Computed properties of Re2Si (P63/mmc)

This crystal was modelled from Fe2Ge (P63/mmc) by replacing Ge by Si, then replacing Fe by Re.

Method
The geometry is from PBEsol (420 eV cutoff) under symmetry constraints. Values from the machine-learned potential MACE-MPA-0 follow a separate relaxation.

Computing times, on virtual CPUs of a shared Intel Xeon (Granite Rapids) server
Method | k-points | One run
PBEsol | 11×11×8 | 36 s on 1 CPU
r2SCAN | 11×11×8 | 28 s on 1 CPU
MACE-MPA-0 | n/a | under 1 s on 1 CPU
One run is the wall time to compute the 6-atom cell from scratch, at fixed geometry with those k-points, plus any analysis of its bands, orbitals and charges, which differs between methods.

A machine-learned potential finds that this structure, once disturbed, distorts and gains at least 255 meV per atom. The density of states is a broadened average over interpolated bands, and can be 20% or more from the value at the Fermi level itself.

Properties
Property | PBEsol | MACE-MPA-0
Formation energy (eV/atom) | 0.227 | 0.130
Volume per atom (Å³) | 13.81 | 13.90
Density of states at E_F (states/eV per atom) | 0.94 | n/a
Highest phonon at Γ (cm⁻¹) | 324 | 298

It has no band gap in PBEsol, and the states at the Fermi level are mainly Re d.

Stability
At 0 K, PBEsol finds it unstable against strain. In PBEsol it is unstable against its elements.

Structure
The crystal is hexagonal (P63/mmc). Its primitive cell in POSCAR format:
Re2Si
1.0
4.3521 0 0
-2.176 3.769 0
0 0 5.052
Re Si
4 2
Direct
0 0 0
0 0 0.5
0.6667 0.3333 0.75
0.3333 0.6667 0.25
0.6667 0.3333 0.25
0.3333 0.6667 0.75